Relaxed structures: MnCo2Si

In MnCo2Si, one Si atom in 8 was replaced by Na or Nb. All runs used one cell of 32 atoms, in which the atoms and the lattice relaxed.

MnCo2Si (Fm-3m), spin-polarized, relaxed in HISS:
{"group": "Fm-3m", "cell": {"a": 5.595}, "sites": [["Co", "8c", 0.25, 0.25, 0.25], ["Mn", "4a", 0, 0, 0], ["Si", "4b", 0, 0, 0.5]]}

MnCo2Si (Fm-3m), spin-polarized, relaxed in HSE06:
{"group": "Fm-3m", "cell": {"a": 5.599}, "sites": [["Co", "8c", 0.25, 0.25, 0.25], ["Mn", "4a", 0, 0, 0], ["Si", "4b", 0, 0, 0.5]]}

Na substituting for Si in MnCo2Si (Fm-3m), 1 in 8, spin-polarized, relaxed in r2SCAN:
{"group": "Fm-3m", "cell": {"a": 11.21}, "sites": [["Co", "32f", 0.1248, 0.1248, 0.1248], ["Co", "32f", 0.1302, 0.1302, 0.3698], ["Mn", "8c", 0.25, 0.25, 0.25], ["Mn", "24e", 0, 0, 0.251], ["Na", "4b", 0, 0, 0.5], ["Si", "4a", 0, 0, 0], ["Si", "24d", 0, 0.25, 0.25]]}

Na substituting for Si in MnCo2Si (Fm-3m), 1 in 8, spin-polarized, relaxed in PBEsol:
{"group": "Fm-3m", "cell": {"a": 11.157}, "sites": [["Co", "32f", 0.1245, 0.1245, 0.1245], ["Co", "32f", 0.1302, 0.1302, 0.3698], ["Mn", "8c", 0.25, 0.25, 0.25], ["Mn", "24e", 0, 0, 0.2509], ["Na", "4b", 0, 0, 0.5], ["Si", "4a", 0, 0, 0], ["Si", "24d", 0, 0.25, 0.25]]}

Na substituting for Si in MnCo2Si (Fm-3m), 1 in 8, spin-polarized, relaxed in r2SCAN+rVV10:
{"group": "Fm-3m", "cell": {"a": 11.181}, "sites": [["Co", "32f", 0.1248, 0.1248, 0.1248], ["Co", "32f", 0.1301, 0.1301, 0.3699], ["Mn", "8c", 0.25, 0.25, 0.25], ["Mn", "24e", 0, 0, 0.251], ["Na", "4b", 0, 0, 0.5], ["Si", "4a", 0, 0, 0], ["Si", "24d", 0, 0.25, 0.25]]}

Na substituting for Si in MnCo2Si (Fm-3m), 1 in 8, spin-polarized, relaxed in HSE06:
{"group": "Fm-3m", "cell": {"a": 11.364}, "sites": [["Co", "32f", 0.1247, 0.1247, 0.1247], ["Co", "32f", 0.1303, 0.1303, 0.3697], ["Mn", "8c", 0.25, 0.25, 0.25], ["Mn", "24e", 0, 0, 0.2467], ["Na", "4b", 0, 0, 0.5], ["Si", "4a", 0, 0, 0], ["Si", "24d", 0, 0.25, 0.25]]}

Nb substituting for Si in MnCo2Si (Fm-3m), 1 in 8, spin-polarized, relaxed in r2SCAN:
{"group": "Fm-3m", "cell": {"a": 11.273}, "sites": [["Co", "32f", 0.125, 0.125, 0.125], ["Co", "32f", 0.1272, 0.1272, 0.3728], ["Mn", "8c", 0.25, 0.25, 0.25], ["Mn", "24e", 0, 0, 0.2469], ["Nb", "4b", 0, 0, 0.5], ["Si", "4a", 0, 0, 0], ["Si", "24d", 0, 0.25, 0.25]]}

Nb substituting for Si in MnCo2Si (Fm-3m), 1 in 8, spin-polarized, relaxed in PBEsol:
{"group": "Fm-3m", "cell": {"a": 11.211}, "sites": [["Co", "32f", 0.1249, 0.1249, 0.1249], ["Co", "32f", 0.1275, 0.1275, 0.3725], ["Mn", "8c", 0.25, 0.25, 0.25], ["Mn", "24e", 0, 0, 0.2476], ["Nb", "4b", 0, 0, 0.5], ["Si", "4a", 0, 0, 0], ["Si", "24d", 0, 0.25, 0.25]]}

Nb substituting for Si in MnCo2Si (Fm-3m), 1 in 8, spin-polarized, relaxed in r2SCAN+rVV10:
{"group": "Fm-3m", "cell": {"a": 11.244}, "sites": [["Co", "32f", 0.125, 0.125, 0.125], ["Co", "32f", 0.1272, 0.1272, 0.3728], ["Mn", "8c", 0.25, 0.25, 0.25], ["Mn", "24e", 0, 0, 0.2469], ["Nb", "4b", 0, 0, 0.5], ["Si", "4a", 0, 0, 0], ["Si", "24d", 0, 0.25, 0.25]]}

Nb substituting for Si in MnCo2Si (Fm-3m), 1 in 8, spin-polarized, relaxed in HISS:
{"group": "Fm-3m", "cell": {"a": 11.333}, "sites": [["Co", "32f", 0.1252, 0.1252, 0.1252], ["Co", "32f", 0.1268, 0.1268, 0.3732], ["Mn", "8c", 0.25, 0.25, 0.25], ["Mn", "24e", 0, 0, 0.2461], ["Nb", "4b", 0, 0, 0.5], ["Si", "4a", 0, 0, 0], ["Si", "24d", 0, 0.25, 0.25]]}

Nb substituting for Si in MnCo2Si (Fm-3m), 1 in 8, spin-polarized, relaxed in HSE06:
{"group": "Fm-3m", "cell": {"a": 11.316}, "sites": [["Co", "32f", 0.1252, 0.1252, 0.1252], ["Co", "32f", 0.1268, 0.1268, 0.3732], ["Mn", "8c", 0.25, 0.25, 0.25], ["Mn", "24e", 0, 0, 0.2463], ["Nb", "4b", 0, 0, 0.5], ["Si", "4a", 0, 0, 0], ["Si", "24d", 0, 0.25, 0.25]]}
